TaNb5Si4 (P4/m)

This crystal was built from Nb3Si2 (P4/mbm) by replacing 16.7% of the Nb by Ta in an ordered pattern.

Method
Structure relaxed by r2SCAN in a DFT program. Relaxed separately: the hybrid HSE06, PBEsol and the machine-learned potential PET-OMat-S.

Computing times, on virtual CPUs of a shared AMD EPYC server
Method | k-points | One run
r2SCAN | 5×5×10 | 41 s on 1 CPU
PBEsol | 5×5×10 | 28 s on 1 CPU
r2SCAN+D3(BJ) | 5×5×10 | 32 s on 1 CPU
HSE06 | 5×5×10 | 66 s on 6 CPUs
PET-OMat-S | n/a | under 1 s on 1 CPU
One run is the wall time to compute the 10-atom cell from scratch, at fixed geometry with those k-points, plus any analysis of its bands, orbitals and charges, which differs between methods.

HSE06 tends to make a metal's bands too wide and its moments too large, so a GGA is often nearer to measurement. The density of states is a broadened average over interpolated bands, and can be 20% or more from the value at the Fermi level itself.

Structure
The crystal is tetragonal (P4/m). Its primitive cell in extended XYZ format, in Å:
10
Lattice="6.719 0 0 0 6.719 0 0 0 3.5054" pbc="T T T"
Si 2.506 5.86 0
Si 4.213 0.859 0
Si 0.859 2.506 0
Si 5.86 4.213 0
Ta 0 0 0
Nb 3.36 3.36 0
Nb 1.145 4.521 1.753
Nb 5.574 2.198 1.753
Nb 2.198 1.145 1.753
Nb 4.521 5.574 1.753

Properties
Property | r2SCAN | HSE06 | PBEsol | PET-OMat-S
Formation energy (eV/atom) | −0.701 | −0.774 | −0.709 | −0.649
Volume per atom (Å³) | 15.83 | 15.67 | 15.57 | 16.05
Bulk modulus (GPa) | n/a | n/a | 209 | 192
Density of states within 0.4 eV of E_F (states/eV per atom) | 0.52 | 0.43 | 0.57 | n/a
Shear modulus (GPa) | n/a | n/a | 123 | 101
Debye temperature from elasticity (K) | n/a | n/a | 516 | 473

It has no band gap in r2SCAN, and the states at the Fermi level are mainly Nb d. It has none in HSE06 either.

Stability
At 0 K, r2SCAN finds no imaginary vibration at the zone centre. Its r2SCAN energy of mixing from Nb3Si2 and Ta3Si2 in the P4/mbm structure is −12 meV/atom.